Relaxed structures: VGe3

A uniaxial stress strained VGe3 along [111]. Positive strain is tensile. The atoms and the rest of the lattice relaxed, so that the only stress is the imposed one.

VGe3 (Pm-3n), spin-polarized, relaxed in SCAN (VASP) (doubtful):
{"group": "Pm-3n", "cell": {"a": 5.055}, "sites": [["Ge", "6c", 0, 0.5, 0.25], ["V", "2a", 0, 0, 0]]}

VGe3 (Pm-3n), +0.8% uniaxial strain along [111], spin-polarized, relaxed in PBEsol (VASP):
{"group": "R-3c", "cell": {"a": 7.06, "c": 8.752}, "sites": [["Ge", "18e", 0, 0.2506, 0.25], ["V", "6b", 0, 0, 0]]}

VGe3 (Pm-3n), +0.8% uniaxial strain along [111], spin-polarized, relaxed in SCAN (VASP) (doubtful):
{"group": "R-3c", "cell": {"a": 7.121, "c": 8.825}, "sites": [["Ge", "18e", 0, 0.2502, 0.25], ["V", "6b", 0, 0, 0]]}

VGe3 (Pm-3n), +1.6% uniaxial strain along [111], spin-polarized, relaxed in PBEsol (VASP):
{"group": "R-3c", "cell": {"a": 7.029, "c": 8.821}, "sites": [["Ge", "18e", 0, 0.2512, 0.25], ["V", "6b", 0, 0, 0]]}

VGe3 (Pm-3n), +1.6% uniaxial strain along [111], spin-polarized, relaxed in SCAN (VASP) (doubtful):
{"group": "R-3c", "cell": {"a": 7.095, "c": 8.895}, "sites": [["Ge", "18e", 0, 0.2504, 0.25], ["V", "6b", 0, 0, 0]]}

VGe3 (Pm-3n), +2.4% uniaxial strain along [111], spin-polarized, relaxed in PBEsol (VASP):
{"group": "R-3c", "cell": {"a": 6.996, "c": 8.891}, "sites": [["Ge", "18e", 0, 0.2518, 0.25], ["V", "6b", 0, 0, 0]]}

VGe3 (Pm-3n), +2.4% uniaxial strain along [111], spin-polarized, relaxed in SCAN (VASP) (doubtful):
{"group": "R-3c", "cell": {"a": 7.072, "c": 8.965}, "sites": [["Ge", "18e", 0, 0.2507, 0.25], ["V", "6b", 0, 0, 0]]}

VGe3 (Pm-3n), +2.4% uniaxial strain along [111], other dimensions held, spin-polarized, relaxed in PBEsol (VASP):
{"group": "R-3c", "cell": {"a": 7.089, "c": 8.891}, "sites": [["Ge", "18e", 0, 0.2518, 0.25], ["V", "6b", 0, 0, 0]]}

VGe3 (Pm-3n), +2.4% uniaxial strain along [111], other dimensions held, spin-polarized, relaxed in SCAN (VASP) (doubtful):
{"group": "R-3c", "cell": {"a": 7.148, "c": 8.965}, "sites": [["Ge", "18e", 0, 0.2506, 0.25], ["V", "6b", 0, 0, 0]]}
